Relaxed structures: TlBi2

In TlBi2, every Tl atom was replaced by Cd or Hg. Each began in the structure of TlBi2, and the atoms and the lattice relaxed within its symmetry.

TlBi2 (P6/mmm), relaxed in PBE (VASP):
{"group": "P6/mmm", "cell": {"a": 5.697, "c": 3.482}, "sites": [["Bi", "2d", "1/3", "2/3", 0.5], ["Tl", "1a", 0, 0, 0]]}

TlBi2 (P6/mmm), relaxed in LDA (GPAW):
{"group": "P6/mmm", "cell": {"a": 5.538, "c": 3.334}, "sites": [["Bi", "2d", "1/3", "2/3", 0.5], ["Tl", "1a", 0, 0, 0]]}

TlBi2 (P6/mmm), relaxed in revTPSS (VASP):
{"group": "P6/mmm", "cell": {"a": 5.601, "c": 3.398}, "sites": [["Bi", "2d", "1/3", "2/3", 0.5], ["Tl", "1a", 0, 0, 0]]}

CdBi2 (P6/mmm), unstable to distortion according to a learned potential, relaxed in LDA (GPAW):
{"group": "P6/mmm", "cell": {"a": 5.505, "c": 3.191}, "sites": [["Bi", "2d", "1/3", "2/3", 0.5], ["Cd", "1a", 0, 0, 0]]}

CdBi2 (P6/mmm), unstable to distortion according to a learned potential, relaxed in revTPSS (VASP):
{"group": "P6/mmm", "cell": {"a": 5.562, "c": 3.247}, "sites": [["Bi", "2d", "1/3", "2/3", 0.5], ["Cd", "1a", 0, 0, 0]]}

HgBi2 (P6/mmm), unstable to distortion according to a learned potential, relaxed in LDA (GPAW):
{"group": "P6/mmm", "cell": {"a": 5.5, "c": 3.21}, "sites": [["Bi", "2d", "1/3", "2/3", 0.5], ["Hg", "1a", 0, 0, 0]]}

HgBi2 (P6/mmm), unstable to distortion according to a learned potential, relaxed in revTPSS (VASP):
{"group": "P6/mmm", "cell": {"a": 5.556, "c": 3.26}, "sites": [["Bi", "2d", "1/3", "2/3", 0.5], ["Hg", "1a", 0, 0, 0]]}

CdBi2 (P6/mmm), held on the lattice of TlBi2, relaxed in PBE (VASP):
{"group": "P6/mmm", "cell": {"a": 5.697, "c": 3.482}, "sites": [["Bi", "2d", "1/3", "2/3", 0.5], ["Cd", "1a", 0, 0, 0]]}

CdBi2 (P6/mmm), held on the lattice of TlBi2, relaxed in LDA (GPAW):
{"group": "P6/mmm", "cell": {"a": 5.542, "c": 3.329}, "sites": [["Bi", "2d", "1/3", "2/3", 0.5], ["Cd", "1a", 0, 0, 0]]}

CdBi2 (P6/mmm), held on the lattice of TlBi2, relaxed in revTPSS (VASP):
{"group": "P6/mmm", "cell": {"a": 5.601, "c": 3.398}, "sites": [["Bi", "2d", "1/3", "2/3", 0.5], ["Cd", "1a", 0, 0, 0]]}
